Relaxed structures: La2Au4ZnGa3

In La2Au4ZnGa3, one La atom in 6 was replaced by Y or Zr. All runs used one cell of 30 atoms, in which the atoms and the lattice relaxed.

La2Au4ZnGa3 (C222), relaxed in r2SCAN:
{"group": "C222", "cell": {"a": 6.337, "b": 6.347, "c": 10.341}, "sites": [["Au", "2a", 0, 0, 0], ["Au", "2b", 0, 0.5, 0], ["Au", "4k", 0.25, 0.25, 0.6276], ["Ga", "2d", 0, 0, 0.5], ["Ga", "4k", 0.25, 0.25, 0.8706], ["La", "4k", 0.25, 0.25, 0.2517], ["Zn", "2c", 0, 0.5, 0.5]]}

La2Au4ZnGa3 (C222), relaxed in PBEsol:
{"group": "C222", "cell": {"a": 6.287, "b": 6.29, "c": 10.26}, "sites": [["Au", "2a", 0, 0, 0], ["Au", "2b", 0, 0.5, 0], ["Au", "4k", 0.25, 0.25, 0.6278], ["Ga", "2d", 0, 0, 0.5], ["Ga", "4k", 0.25, 0.25, 0.8703], ["La", "4k", 0.25, 0.25, 0.2522], ["Zn", "2c", 0, 0.5, 0.5]]}

Y substituting for La in La2Au4ZnGa3 (C222), 1 in 6, relaxed in r2SCAN:
30
Lattice="4.4488 4.4529 0 -8.9143 4.4696 0 0 0 10.3664" pbc="T T T"
Au -2.227 2.248 0.037
Au -8.902 4.474 0.034
Au -0.018 4.454 0.034
Au -6.693 6.68 0.037
Ga 2.222 4.456 1.338
Ga -6.68 4.456 1.366
Ga -2.24 4.472 1.366
Y -0.003 2.229 2.555
La -4.469 6.698 2.623
La -0.002 6.683 2.623
Au 2.222 4.456 3.816
Au -2.203 4.431 3.86
Au -6.716 4.497 3.86
Ga -0.022 0.053 5.172
Zn -2.168 2.204 5.162
Zn 2.162 2.255 5.162
Ga 0.017 4.406 5.172
Ga -4.46 4.464 5.165
Zn -2.236 6.69 5.168
Au -4.491 6.709 6.479
Au 0.02 6.672 6.479
Au -0.003 2.229 6.573
La -6.684 4.464 7.745
La -2.236 4.464 7.745
La 2.222 4.456 7.775
Ga -4.474 6.706 9.012
Ga 0.003 6.675 9.012
Ga -0.003 2.229 9.062
Au -4.46 4.464 10.349
Au -2.236 6.69 10.35

Y substituting for La in La2Au4ZnGa3 (C222), 1 in 6, relaxed in PBEsol:
30
Lattice="4.4169 4.4211 0 -8.839 4.4262 0 0 0 10.2908" pbc="T T T"
Au -2.209 2.231 0.034
Au -8.822 4.428 0.03
Au -0.018 4.421 0.03
Au -6.632 6.618 0.034
Ga 2.208 4.422 1.324
Ga -6.618 4.411 1.36
Ga -2.223 4.438 1.36
Y -0.001 2.211 2.547
La -4.427 6.641 2.609
La 0.004 6.63 2.609
Au -2.181 4.394 3.832
Au 2.208 4.422 3.782
Au -6.66 4.455 3.832
Ga -0.025 0.046 5.138
Zn -2.155 2.183 5.127
Zn 2.154 2.24 5.127
Ga -4.42 4.425 5.127
Ga 0.023 4.377 5.138
Zn -2.212 6.635 5.132
Au -4.448 6.65 6.437
Au 0.024 6.62 6.437
Au -0.001 2.211 6.523
La -6.627 4.422 7.682
La -2.214 4.427 7.682
La 2.208 4.422 7.715
Ga -4.432 6.647 8.941
Ga 0.008 6.623 8.941
Ga -0.001 2.211 8.991
Au -4.42 4.425 10.274
Au -2.212 6.635 10.274

Zr substituting for La in La2Au4ZnGa3 (C222), 1 in 6, relaxed in r2SCAN:
30
Lattice="4.412 4.432 0 -8.8542 4.4623 0 0 0 10.3807" pbc="T T T"
Au -2.212 2.239 0.073
Au -0.018 4.439 0.061
Au -8.846 4.465 0.061
Au -6.653 6.666 0.073
Ga -2.207 4.439 1.395
Ga 2.201 4.437 1.38
Ga -6.657 4.466 1.395
Zr -0.005 2.221 2.372
La -4.408 2.223 2.629
La -4.456 6.681 2.629
Au 2.201 4.437 3.822
Au -2.179 4.407 3.865
Au -6.685 4.498 3.865
Zn -2.091 2.19 5.136
Zn 2.081 2.252 5.136
Ga -0.029 0.097 5.17
Ga 0.019 4.345 5.17
Ga -4.432 4.452 5.159
Zn -2.226 6.668 5.158
Au -4.372 2.207 6.46
Au -4.492 6.697 6.46
Au -0.005 2.221 6.637
La 2.201 4.437 7.829
La -6.648 4.453 7.768
La -2.216 4.451 7.768
Ga 0.018 6.632 9.012
Ga -4.47 6.704 9.012
Ga -0.005 2.221 9.107
Au -4.432 4.452 10.357
Au -2.226 6.668 10.368

Zr substituting for La in La2Au4ZnGa3 (C222), 1 in 6, relaxed in PBEsol:
30
Lattice="4.3711 4.3911 0 -8.7831 4.4321 0 0 0 10.3046" pbc="T T T"
Au -2.211 2.238 0.073
Au -8.758 4.419 0.059
Au -0.038 4.418 0.059
Au -6.586 6.599 0.073
Ga 2.179 4.398 1.342
Ga -6.586 4.416 1.396
Ga -2.21 4.421 1.396
Zr -0.007 2.202 2.376
La -4.428 6.634 2.622
La 0.002 6.594 2.622
Au -2.161 4.367 3.846
Au 2.179 4.398 3.766
Au -6.636 4.47 3.846
Ga -0.041 0.108 5.134
Zn -2.065 2.161 5.102
Zn 2.051 2.244 5.102
Ga 0.027 4.297 5.134
Ga -4.398 4.418 5.124
Zn -2.213 6.614 5.124
Au -4.327 2.184 6.403
Au -4.469 6.653 6.403
Au -0.007 2.202 6.617
La -6.597 4.421 7.693
La -2.2 4.416 7.693
La 2.179 4.398 7.78
Ga -4.43 6.643 8.926
Ga 0.004 6.585 8.926
Ga -0.007 2.202 9.066
Au -4.398 4.418 10.274
Au -2.213 6.614 10.288
